Relaxed structures: GeSeTe

Sheets with different numbers of layers were taken from layered GeSeTe, stacked as in the bulk. Each sheet stands free in vacuum, and its atoms and in-plane lattice relaxed.

GeSeTe (P21/m), relaxed in r2SCAN+rVV10:
{"group": "P2_1/m", "cell": {"a": 6.126, "b": 3.897, "c": 6.971, "beta": 104.09}, "sites": [["Ge", "2e", 0.015, 0.75, 0.209], ["Se", "2e", 0.2392, 0.75, 0.9488], ["Te", "2e", 0.3234, 0.25, 0.4754]]}

A sheet of GeSeTe (P21/m), 1 layer, relaxed in r2SCAN+rVV10:
6
Lattice="8.023 0 0 0 3.885 0 0 0 16.107" pbc="T T F"
Se 0.539 2.914 6.545
Ge 6.931 0.971 7.159
Te 4.684 2.914 7.246
Te 3.339 0.971 8.861
Ge 1.092 2.914 8.948
Se 7.484 0.971 9.562

A sheet of GeSeTe (P21/m), 1 layer, relaxed in rVV10:
6
Lattice="8.1894 0 0 0 3.9585 0 0 0 16.107" pbc="T T F"
Se 0.593 2.969 6.519
Ge 7.102 0.99 7.103
Te 4.732 2.969 7.206
Te 3.457 0.99 8.901
Ge 1.087 2.969 9.004
Se 7.596 0.99 9.588

A sheet of GeSeTe (P21/m), 2 layers, relaxed in r2SCAN+rVV10:
12
Lattice="8.065 0 0 0 3.8876 0 0 0 21.2644" pbc="T T F"
Se 0.613 2.916 6.577
Ge 7.072 0.972 7.159
Te 4.811 2.916 7.258
Te 3.424 0.972 8.843
Ge 1.143 2.916 9.045
Se 7.588 0.972 9.575
Se 5.354 2.916 11.689
Ge 3.734 0.972 12.219
Te 1.453 2.916 12.421
Te 0.066 0.972 14.006
Ge 5.87 2.916 14.106
Se 4.265 0.972 14.688

A sheet of GeSeTe (P21/m), 2 layers, relaxed in rVV10:
12
Lattice="8.3006 0 0 0 3.9659 0 0 0 21.2644" pbc="T T F"
Se 0.58 2.974 6.503
Ge 7.245 0.991 7.089
Te 4.853 2.974 7.203
Te 3.503 0.991 8.837
Ge 1.085 2.974 9.061
Se 7.736 0.991 9.592
Se 5.585 2.974 11.673
Ge 3.935 0.991 12.203
Te 1.517 2.974 12.427
Te 0.167 0.991 14.062
Ge 6.075 2.974 14.176
Se 4.44 0.991 14.761
